Computed properties of HfIrSn (F-43m)

HfIrSn was built from HfIrSn (P-62m) by relaxing it anew from a structure of space group F-43m.

r2SCAN: meta-GGA DFT (VASP), gave the structure
HSE06: hybrid DFT (VASP), at the r2SCAN geometry
PBEsol: plane-wave DFT (Quantum ESPRESSO), relaxed for itself
RPA@r2SCAN: random-phase approximation (VASP), at the r2SCAN geometry

Computing times, on virtual CPUs of a shared AMD EPYC server
Method | k-points | One run
r2SCAN (VASP) | 10×10×10 | not given
r2SCAN (GPAW) | 10×10×10 | 2 min on 2 CPUs
PBEsol (Quantum ESPRESSO) | 10×10×10 | not given
LAK (VASP) | 10×10×10 | not given
mBEEF (VASP) | 10×10×10 | not given
HSE06 (VASP) | 10×10×10 | not given
RPA@r2SCAN (VASP) | n/a | not given
One run is the wall time to compute the 3-atom cell from scratch, at fixed geometry with those k-points, plus any analysis of its bands, orbitals and charges, which differs between methods. HSE06 (VASP) takes its exact exchange from every second k-point along each axis. The RPA's time for a cell covers about twenty starts of its program, on the primitive cell and several k-meshes, which count as one run.

The RPA's numerical error is about 5 meV per atom in a crystal with a clear gap and 15 in one without, or at times three times that, so it doesn't resolve smaller differences. The Fermi velocity is from interpolated bands, which at times puts it 10 to 20% too low. HSE06 tends to make a metal's bands too wide and its moments too large, so a GGA is often nearer to measurement. The density of states is a broadened average over interpolated bands, and can be 20% or more from the value at the Fermi level itself.

data_HfIrSn
_symmetry_space_group_name_H-M 'F-43m'
_symmetry_Int_Tables_number 216
_cell_length_a 6.326
_cell_length_b 6.326
_cell_length_c 6.326
_cell_angle_alpha 90
_cell_angle_beta 90
_cell_angle_gamma 90
loop_
_atom_site_label
_atom_site_fract_x
_atom_site_fract_y
_atom_site_fract_z
Sn1 0 0 0.5
Hf1 0 0 0
Ir1 0.25 0.25 0.25

Property | Method and value
Formation energy (eV/atom) | r2SCAN gives −0.819, PBEsol gives −0.706, RPA@r2SCAN gives −0.730
Volume per atom (Å³) | r2SCAN gives 21.10, PBEsol gives 20.77
Density of states at E_F (states/eV per atom) | r2SCAN gives 1.20, HSE06 gives 0.95, PBEsol gives 1.31
Mean Fermi velocity (10⁵ m/s) | r2SCAN gives 2.8, HSE06 gives 3.6, PBEsol gives 2.6

It has no band gap in r2SCAN. It has none in HSE06 either.

At 0 K, the machine-learned potential PET-OMat-S finds no imaginary vibration in a supercell of 24 atoms. In RPA@r2SCAN (VASP), at the r2SCAN geometry, another structure, of space group P-62m, lies 24 meV/atom lower. Between two structures, the frozen 4f shell of Hf can add up to 5 meV per atom for each 1% by which their volumes differ.